Monoclinic Ir2PdZnB2 from first principles

Ir2PdZnB2 was derived from Ir2PdCuB2 (Cc; itself made from IrCuB by substitution) by replacing Cu by Zn.

The geometry is from PBE (VASP, 520 eV cutoff) under symmetry constraints. Values from the machine-learned potential PET-MAD-S 1.6 follow a separate relaxation.

Computing times, on virtual CPUs of a shared server
Method | k-points | One run
PBE (VASP) | 6×6×7 | 2.5 min on 4 CPUs
rSCAN (VASP) | 6×6×7 | 4.3 min on 12 CPUs
PET-MAD-S 1.6 | n/a | under 1 s on 1 CPU
One run is the wall time to compute the 12-atom cell from scratch, at fixed geometry with those k-points, plus any analysis of its bands, orbitals and charges, which differs between methods.

The density of states is a broadened average over interpolated bands, and can be 20% or more from the value at the Fermi level itself.

The crystal is monoclinic (Cc). Its primitive cell in POSCAR format:
Ir2PdZnB2
1.0
-3.3197 -5.0359 -0.0271
-3.3197 5.0359 -0.0271
3.2841 0 -4.4886
B Zn Pd Ir
4 2 2 4
Direct
0.5724 0.3136 0.6365
0.7534 0.9508 0.868
0.9508 0.7534 0.368
0.3136 0.5724 0.1365
0.5302 0.0632 0.1687
0.0632 0.5302 0.6687
0.1148 0.1456 0.3263
0.1456 0.1148 0.8263
0.5932 0.6362 0.9747
0.3848 0.8914 0.5258
0.6362 0.5932 0.4747
0.8914 0.3848 0.0258

Property | Method and value
Formation energy (eV/atom) | PBE gives −0.296, PET-MAD-S 1.6 gives −0.372
Volume per atom (Å³) | PBE gives 12.58, PET-MAD-S 1.6 gives 12.30
Bulk modulus (GPa) | PET-MAD-S 1.6 gives 216
Density of states within 0.4 eV of E_F (states/eV per atom) | PBE gives 0.28

It has no band gap in PBE, and the states at the Fermi level are mainly Ir d and Pd d.

At 0 K, PET-MAD-S 1.6 finds no imaginary vibration at the zone centre.